Relaxed structures: TaSn4S10

A uniaxial stress strained TaSn4S10 along [1-100]. Positive strain is tensile. The atoms and the rest of the lattice relaxed, so that the only stress is the imposed one.

TaSn4S10 (P-3m1), -1.6% uniaxial strain along [1-100], relaxed in rVV10:
{"group": "C2/m", "cell": {"a": 6.262, "b": 3.689, "c": 29.491, "beta": 90.23}, "sites": [["S", "4i", 0.166, 0.5, 0.5485], ["S", "4i", 0.1662, 0.5, 0.7479], ["S", "4i", 0.1668, 0.5, 0.9503], ["S", "4i", 0.1672, 0.5, 0.1528], ["S", "4i", 0.1677, 0.5, 0.3552], ["Sn", "4i", 0.0002, 0, 0.1012], ["Sn", "4i", 0.0007, 0, 0.3036], ["Ta", "2c", 0, 0, 0.5]]}

TaSn4S10 (P-3m1), -0.8% uniaxial strain along [1-100], relaxed in rVV10:
{"group": "C2/m", "cell": {"a": 6.313, "b": 3.681, "c": 29.419, "beta": 90.1}, "sites": [["S", "4i", 0.1663, 0.5, 0.5484], ["S", "4i", 0.1664, 0.5, 0.748], ["S", "4i", 0.1667, 0.5, 0.9503], ["S", "4i", 0.1669, 0.5, 0.1527], ["S", "4i", 0.1672, 0.5, 0.3551], ["Sn", "4i", 0.0001, 0, 0.1012], ["Sn", "4i", 0.0004, 0, 0.3035], ["Ta", "2c", 0, 0, 0.5]]}

TaSn4S10 (P-3m1), +0.8% uniaxial strain along [1-100], relaxed in rVV10:
{"group": "C2/m", "cell": {"a": 6.415, "b": 3.667, "c": 29.27, "beta": 90.09}, "sites": [["S", "4i", 0.1663, 0.5, 0.6449], ["S", "4i", 0.1665, 0.5, 0.8473], ["S", "4i", 0.1666, 0.5, 0.0497], ["S", "4i", 0.1667, 0.5, 0.252], ["S", "4i", 0.167, 0.5, 0.4517], ["Sn", "4i", 0.0001, 0, 0.1012], ["Sn", "4i", 0.0002, 0, 0.3035], ["Ta", "2c", 0, 0, 0.5]]}

TaSn4S10 (P-3m1), +1.6% uniaxial strain along [1-100], relaxed in rVV10:
{"group": "C2/m", "cell": {"a": 6.466, "b": 3.661, "c": 29.19, "beta": 90.13}, "sites": [["S", "4i", 0.1657, 0.5, 0.645], ["S", "4i", 0.1663, 0.5, 0.8473], ["S", "4i", 0.1666, 0.5, 0.0496], ["S", "4i", 0.1672, 0.5, 0.2519], ["S", "4i", 0.1675, 0.5, 0.4518], ["Sn", "4i", 0.0002, 0, 0.1012], ["Sn", "4i", 0.0007, 0, 0.3034], ["Ta", "2c", 0, 0, 0.5]]}

TaSn4S10 (P-3m1), +1.6% uniaxial strain along [1-100], other dimensions held, relaxed in rVV10:
{"group": "C2/m", "cell": {"a": 6.466, "b": 3.674, "c": 29.351, "beta": 90.0}, "sites": [["S", "4i", 0.1662, 0.5, 0.3547], ["S", "4i", 0.1668, 0.5, 0.1524], ["S", "4i", 0.1669, 0.5, 0.9501], ["S", "4i", 0.1674, 0.5, 0.7478], ["S", "4i", 0.1677, 0.5, 0.5479], ["Sn", "4i", 0.0001, 0, 0.8989], ["Sn", "4i", 0.0005, 0, 0.6966], ["Ta", "2c", 0, 0, 0.5]]}
